Relaxed structures: HgNO2

Hydrostatic pressure was applied to HgNO2. The atoms and the lattice relaxed at each pressure.

HgNO2 (P21/c), relaxed in r2SCAN+D3(BJ):
{"group": "P2_1/c", "cell": {"a": 4.261, "b": 10.703, "c": 6.151, "beta": 108.77}, "sites": [["Hg", "4e", 0.1468, 0.5844, 0.6443], ["N", "4e", 0.324, 0.2095, 0.502], ["O", "4e", 0.2411, 0.1058, 0.5492], ["O", "4e", 0.3796, 0.7412, 0.89]]}

HgNO2 (P21/c), relaxed in rVV10:
{"group": "P2_1/c", "cell": {"a": 4.288, "b": 10.796, "c": 6.217, "beta": 108.56}, "sites": [["Hg", "4e", 0.1601, 0.5828, 0.6485], ["N", "4e", 0.307, 0.2117, 0.5005], ["O", "4e", 0.2319, 0.1055, 0.5457], ["O", "4e", 0.3985, 0.7465, 0.8924]]}

HgNO2 (P21/c), relaxed in r2SCAN+D4:
{"group": "P2_1/c", "cell": {"a": 4.262, "b": 10.704, "c": 6.158, "beta": 108.89}, "sites": [["Hg", "4e", 0.1467, 0.5843, 0.6448], ["N", "4e", 0.3239, 0.2096, 0.5027], ["O", "4e", 0.2421, 0.1059, 0.5507], ["O", "4e", 0.3795, 0.7414, 0.8906]]}

HgNO2 (P21/c), relaxed in HSE06+D3(BJ) (doubtful: it relaxed to a cell whose proportions differ from the given one's by over 8%):
{"group": "P2_1/c", "cell": {"a": 4.5, "b": 10.436, "c": 6.253, "beta": 108.77}, "sites": [["Hg", "4e", 0.1431, 0.5843, 0.6445], ["N", "4e", 0.342, 0.2063, 0.5141], ["O", "4e", 0.2648, 0.1032, 0.5696], ["O", "4e", 0.3755, 0.7373, 0.8917]]}

HgNO2 (P21/c), at 1.5 GPa, relaxed in r2SCAN+D3(BJ):
{"group": "P2_1/c", "cell": {"a": 4.019, "b": 10.723, "c": 6.025, "beta": 107.78}, "sites": [["Hg", "4e", 0.156, 0.5834, 0.6456], ["N", "4e", 0.3089, 0.2108, 0.491], ["O", "4e", 0.2219, 0.1053, 0.5299], ["O", "4e", 0.388, 0.744, 0.8875]]}

HgNO2 (P21/c), at 1.5 GPa, relaxed in rVV10:
{"group": "P2_1/c", "cell": {"a": 4.013, "b": 10.815, "c": 6.102, "beta": 107.1}, "sites": [["Hg", "4e", 0.1799, 0.579, 0.6506], ["N", "4e", 0.2917, 0.2136, 0.4917], ["O", "4e", 0.214, 0.1051, 0.5275], ["O", "4e", 0.4093, 0.7497, 0.3857]]}

HgNO2 (P21/c), at 1.5 GPa, relaxed in r2SCAN+D4:
{"group": "P2_1/c", "cell": {"a": 4.025, "b": 10.718, "c": 6.033, "beta": 107.85}, "sites": [["Hg", "4e", 0.1551, 0.5834, 0.6458], ["N", "4e", 0.3096, 0.2109, 0.4914], ["O", "4e", 0.2231, 0.1053, 0.5308], ["O", "4e", 0.3873, 0.7441, 0.8877]]}

HgNO2 (P21/c), at 1.5 GPa, relaxed in HSE06+D3(BJ) (doubtful: it relaxed to a cell whose proportions differ from the given one's by over 8%):
{"group": "P2_1/c", "cell": {"a": 4.247, "b": 10.482, "c": 6.06, "beta": 108.12}, "sites": [["Hg", "4e", 0.1496, 0.5839, 0.6469], ["N", "4e", 0.3236, 0.208, 0.4996], ["O", "4e", 0.2445, 0.1029, 0.5488], ["O", "4e", 0.3845, 0.7411, 0.8942]]}

HgNO2 (P21/c), at 3 GPa, relaxed in r2SCAN+D3(BJ):
{"group": "P2_1/c", "cell": {"a": 3.489, "b": 10.471, "c": 6.305, "beta": 104.46}, "sites": [["Hg", "4e", 0.2516, 0.5428, 0.6703], ["N", "4e", 0.2982, 0.2285, 0.529], ["O", "4e", 0.2566, 0.108, 0.5419], ["O", "4e", 0.4248, 0.726, 0.3334]]}

HgNO2 (P21/c), at 3 GPa, relaxed in rVV10:
{"group": "P2_1/c", "cell": {"a": 3.528, "b": 10.574, "c": 6.396, "beta": 104.7}, "sites": [["Hg", "4e", 0.2543, 0.5445, 0.672], ["N", "4e", 0.285, 0.2287, 0.5226], ["O", "4e", 0.2379, 0.1083, 0.5335], ["O", "4e", 0.4366, 0.7266, 0.3378]]}

HgNO2 (P21/c), at 3 GPa, relaxed in r2SCAN+D4:
{"group": "P2_1/c", "cell": {"a": 3.507, "b": 10.451, "c": 6.299, "beta": 104.52}, "sites": [["Hg", "4e", 0.251, 0.5439, 0.6694], ["N", "4e", 0.2987, 0.2287, 0.5295], ["O", "4e", 0.2561, 0.1081, 0.5427], ["O", "4e", 0.4238, 0.726, 0.3333]]}

HgNO2 (P21/c), at 3 GPa, relaxed in HSE06+D3(BJ):
{"group": "P2_1/c", "cell": {"a": 3.644, "b": 10.503, "c": 6.203, "beta": 104.9}, "sites": [["Hg", "4e", 0.2451, 0.5446, 0.6689], ["N", "4e", 0.296, 0.2255, 0.531], ["O", "4e", 0.2653, 0.1065, 0.5523], ["O", "4e", 0.4292, 0.7269, 0.3422]]}

HgNO2 (P21/c), at 6 GPa, relaxed in r2SCAN+D3(BJ):
{"group": "P2_1/c", "cell": {"a": 3.267, "b": 10.291, "c": 6.362, "beta": 104.24}, "sites": [["Hg", "4e", 0.2605, 0.5383, 0.6752], ["N", "4e", 0.2997, 0.2317, 0.5252], ["O", "4e", 0.248, 0.1091, 0.5293], ["O", "4e", 0.421, 0.7254, 0.3268]]}

HgNO2 (P21/c), at 6 GPa, relaxed in rVV10:
{"group": "P2_1/c", "cell": {"a": 3.296, "b": 10.389, "c": 6.467, "beta": 104.35}, "sites": [["Hg", "4e", 0.2625, 0.5386, 0.6773], ["N", "4e", 0.2882, 0.2323, 0.5215], ["O", "4e", 0.2334, 0.1095, 0.5231], ["O", "4e", 0.4324, 0.7253, 0.3289]]}

HgNO2 (P21/c), at 6 GPa, relaxed in r2SCAN+D4:
{"group": "P2_1/c", "cell": {"a": 3.276, "b": 10.281, "c": 6.361, "beta": 104.27}, "sites": [["Hg", "4e", 0.2602, 0.5387, 0.6749], ["N", "4e", 0.3005, 0.2318, 0.5254], ["O", "4e", 0.2482, 0.1091, 0.5296], ["O", "4e", 0.42, 0.7254, 0.3267]]}

HgNO2 (P21/c), at 6 GPa, relaxed in HSE06+D3(BJ):
{"group": "P2_1/c", "cell": {"a": 3.323, "b": 10.326, "c": 6.308, "beta": 104.48}, "sites": [["Hg", "4e", 0.261, 0.5382, 0.6746], ["N", "4e", 0.2973, 0.2294, 0.5264], ["O", "4e", 0.2536, 0.108, 0.534], ["O", "4e", 0.4255, 0.7264, 0.3299]]}
